Relaxed structures: ScGe2SbTe5

Biaxial strain was applied to ScGe2SbTe5 in the (0001) plane. Positive strain is tensile. Indices refer to the conventional cell of the ordered crystal (P3m1). The atoms and the rest of the lattice relaxed, so that the only stress is the imposed one.

ScGe2SbTe5 (P3m1), -1.5% biaxial strain in the (0001) plane, relaxed in rev-vdW-DF2 (VASP):
{"group": "P3m1", "cell": {"a": 4.151, "c": 17.282}, "sites": [["Ge", "1b", "1/3", "2/3", 0.8985], ["Ge", "1c", "2/3", "1/3", 0.1033], ["Sb", "1a", 0, 0, 0.3242], ["Sc", "1a", 0, 0, 0.6824], ["Te", "1a", 0, 0, 0.9929], ["Te", "1b", "1/3", "2/3", 0.1964], ["Te", "1b", "1/3", "2/3", 0.5908], ["Te", "1c", "2/3", "1/3", 0.4246], ["Te", "1c", "2/3", "1/3", 0.787]]}

ScGe2SbTe5 (P3m1), -0.75% biaxial strain in the (0001) plane, relaxed in rev-vdW-DF2 (VASP):
{"group": "P3m1", "cell": {"a": 4.183, "c": 17.18}, "sites": [["Ge", "1b", "1/3", "2/3", 0.8987], ["Ge", "1c", "2/3", "1/3", 0.1034], ["Sb", "1a", 0, 0, 0.3241], ["Sc", "1a", 0, 0, 0.6823], ["Te", "1a", 0, 0, 0.9929], ["Te", "1b", "1/3", "2/3", 0.1964], ["Te", "1b", "1/3", "2/3", 0.5911], ["Te", "1c", "2/3", "1/3", 0.4243], ["Te", "1c", "2/3", "1/3", 0.7869]]}

ScGe2SbTe5 (P3m1), +0.75% biaxial strain in the (0001) plane, relaxed in rev-vdW-DF2 (VASP):
{"group": "P3m1", "cell": {"a": 4.246, "c": 16.974}, "sites": [["Ge", "1b", "1/3", "2/3", 0.8991], ["Ge", "1c", "2/3", "1/3", 0.1037], ["Sb", "1a", 0, 0, 0.3239], ["Sc", "1a", 0, 0, 0.6821], ["Te", "1a", 0, 0, 0.9929], ["Te", "1b", "1/3", "2/3", 0.1965], ["Te", "1b", "1/3", "2/3", 0.5917], ["Te", "1c", "2/3", "1/3", 0.4236], ["Te", "1c", "2/3", "1/3", 0.7866]]}

ScGe2SbTe5 (P3m1), +1.5% biaxial strain in the (0001) plane, relaxed in rev-vdW-DF2 (VASP):
{"group": "P3m1", "cell": {"a": 4.277, "c": 16.869}, "sites": [["Ge", "1b", "1/3", "2/3", 0.8992], ["Ge", "1c", "2/3", "1/3", 0.1038], ["Sb", "1a", 0, 0, 0.3239], ["Sc", "1a", 0, 0, 0.682], ["Te", "1a", 0, 0, 0.9929], ["Te", "1b", "1/3", "2/3", 0.1966], ["Te", "1b", "1/3", "2/3", 0.5919], ["Te", "1c", "2/3", "1/3", 0.4235], ["Te", "1c", "2/3", "1/3", 0.7863]]}

ScGe2SbTe5 (P3m1), +1.5% biaxial strain in the (0001) plane, other dimensions held, relaxed in rev-vdW-DF2 (VASP):
{"group": "P3m1", "cell": {"a": 4.277, "c": 17.078}, "sites": [["Ge", "1b", "1/3", "2/3", 0.8994], ["Ge", "1c", "2/3", "1/3", 0.1032], ["Sb", "1a", 0, 0, 0.3224], ["Sc", "1a", 0, 0, 0.6832], ["Te", "1a", 0, 0, 0.993], ["Te", "1b", "1/3", "2/3", 0.1958], ["Te", "1b", "1/3", "2/3", 0.5942], ["Te", "1c", "2/3", "1/3", 0.4212], ["Te", "1c", "2/3", "1/3", 0.7875]]}
